Relaxed structures: SnSi2O6

In SnSi2O6, one O atom in 24 (site 2 of 3) was replaced by N, P or Cl. All runs used one cell of 36 atoms, in which the atoms and the lattice relaxed.

N substituting for O (site 2 of 3) in SnSi2O6 (C2), 1 in 24, spin-polarized, relaxed in PBEsol (VASP):
36
Lattice="-0.5349 4.5988 5.2663 0.0118 -5.1268 5.7206 9.3806 -0.5108 -0.4279" pbc="T T T"
O 8.571 -1.859 1.506
O 5.857 -1.524 1.476
O 3.749 0.795 1.478
O 1.039 1.03 1.482
Sn 8.865 1.357 1.889
Sn 4.422 -0.702 2.488
O 7.567 0.398 3.023
O 3.083 -1.863 3.266
O 0.376 2.628 3.922
O 5.185 0.11 4.096
O 0.676 -2.249 4.284
Si 6.662 0.739 4.312
Si 1.808 3.259 4.284
Si 6.94 -4.079 4.544
Si 2.125 -1.599 4.562
O 6.597 2.343 4.59
O 6.845 -2.47 4.787
O 2.064 0.003 4.844
O 7.252 0.019 5.717
O 2.358 2.526 5.67
O 2.717 -2.348 5.913
N 7.628 -4.815 6.005
Si 6.728 3.228 5.96
Si 6.962 -1.572 6.158
Si 2.15 0.967 6.165
Si 2.428 -3.914 6.372
O 8.283 -2.003 6.976
O 5.58 -1.793 6.969
O 3.487 0.581 7.003
O 0.776 0.728 6.994
Sn 8.71 1.067 7.51
Sn 4.161 -0.951 7.973
O 7.315 0.141 8.524
O 2.864 -2.134 8.776
O 4.941 -0.129 9.585
O 1.771 -0.261 10.303

P substituting for O (site 2 of 3) in SnSi2O6 (C2), 1 in 24, spin-polarized, relaxed in PBEsol (VASP):
36
Lattice="-0.0726 4.9133 5.6234 0.0287 -5.1696 5.8434 9.1122 -0.0968 -0.0375" pbc="T T T"
O 3.938 0.677 1.405
O 1.431 1.215 2.094
O 5.955 -1.547 2.261
Sn 8.918 2.132 2.523
Sn 4.508 -0.406 2.906
O 3.172 -1.642 3.578
O 7.683 1.08 3.661
O 0.549 3.311 4.032
O 5.096 0.802 4.297
O 0.695 -2.01 4.445
Si 1.993 3.651 4.665
Si 6.593 -3.541 4.797
Si 6.567 1.273 4.814
Si 2.183 -1.51 4.878
O 6.549 -1.965 5.231
O 2.126 0.049 5.325
O 6.436 2.838 5.3
O 2.379 2.625 5.894
O 2.72 -2.43 6.118
O 6.989 0.433 6.159
Si 2.452 1.122 6.507
P 7.572 -4.447 6.569
Si 6.953 -1.132 6.614
Si 2.523 -3.948 6.711
Si 6.971 3.512 6.684
O 3.93 0.844 7.138
O 8.448 2.974 7.087
O 8.412 -1.507 7.218
O 1.399 0.861 7.737
O 5.827 -1.444 7.756
Sn -0.005 1.909 8.526
Sn 4.454 -0.347 8.586
O 7.499 0.967 9.177
O 3.199 -1.592 9.368
O 5.051 0.786 10.071
O 1.943 0.004 11.11

Cl substituting for O (site 2 of 3) in SnSi2O6 (C2), 1 in 24, relaxed in PBEsol (VASP):
36
Lattice="0.1433 4.991 5.7303 -0.2649 -4.9825 5.7251 9.1455 0.3769 -0.0956" pbc="T T T"
Cl 7.142 0.809 0.773
O 3.964 0.86 1.253
O 1.539 1.295 2.148
O 5.855 -1.382 2.285
Sn 4.527 -0.048 2.876
Sn 0.089 2.364 2.883
O 3.177 -1.109 3.737
O 8.005 1.598 3.736
O 5.357 1.331 3.93
O 0.564 -1.497 4.18
Si 6.197 -3.113 4.545
Si 6.72 1.666 4.729
Si 2.217 4.048 4.735
Si 1.958 -1.006 4.823
O 1.679 -4.38 5.288
O 6.101 -1.675 5.277
O 1.804 0.553 5.333
O 6.556 3.168 5.383
O 6.991 0.676 5.991
O 2.431 3.037 5.998
O 2.363 -1.947 6.12
Si 2.611 1.48 6.416
Si 2.246 -3.511 6.573
Si 6.737 -0.821 6.557
O 4.171 0.997 6.565
Si 7.103 3.659 6.824
O 8.198 -1.446 6.919
O 8.578 3.191 7.187
O 5.785 -0.921 7.863
O 2.145 1.199 7.988
Sn 4.21 0.166 8.391
Sn 0.276 1.838 8.869
O 3.186 -1.144 9.427
O 7.586 1.493 9.379
O 0.507 -1.181 9.733
O 4.912 1.299 9.859
